Cubic Ni2MgGe from first principles

Ni2MgGe was built from Ni2MnSn (Fm-3m) by replacing Mn by Mg, then replacing Sn by Ge.

PBEsol: plane-wave DFT (our DFT code), gave the structure
MACE-MPA-0: machine-learned potential, relaxed for itself

Computing times, on virtual CPUs of a shared Intel Xeon (Granite Rapids) server
Method | k-points | One run
PBEsol (our DFT code) | 10×10×10 | 12 s on 1 CPU
r2SCAN (GPAW) | 10×10×10 | not given
MACE-MPA-0 | n/a | under 1 s on 1 CPU
One run is the wall time to compute the 4-atom cell from scratch, at fixed geometry with those k-points, plus any analysis of its bands, orbitals and charges, which differs between methods.

The density of states is a broadened average over interpolated bands, and can be 20% or more from the value at the Fermi level itself. The properties listed below are for a state with no moment on Ni. The Fermi velocity is from interpolated bands, which at times puts it 10 to 20% too low.

The crystal is cubic (Fm-3m). Its primitive cell in POSCAR format:
Ni2MgGe
1.0
0 2.9162 2.9162
2.9162 0 2.9162
2.9162 2.9162 0
Mg Ni Ge
1 2 1
Direct
0 0 0
0.75 0.75 0.75
0.25 0.25 0.25
0.5 0.5 0.5

At 0 K, PBEsol finds no imaginary vibration at the zone centre.

Property | Method and value
Formation energy (eV/atom) | PBEsol gives −0.306, MACE-MPA-0 gives −0.288
Volume per atom (Å³) | PBEsol gives 12.40, MACE-MPA-0 gives 13.03
Bulk modulus (GPa) | PBEsol gives 144, MACE-MPA-0 gives 123
Density of states at E_F (states/eV per atom) | PBEsol gives 0.52
Shear modulus (GPa) | PBEsol gives 45, MACE-MPA-0 gives 32
Debye temperature from elasticity (K) | PBEsol gives 362, MACE-MPA-0 gives 308
Highest phonon at Γ (cm⁻¹) | PBEsol gives 331, MACE-MPA-0 gives 299
Mean Fermi velocity (10⁵ m/s) | PBEsol gives 5.9

It has no band gap in PBEsol, and the states at the Fermi level are mainly Ni d.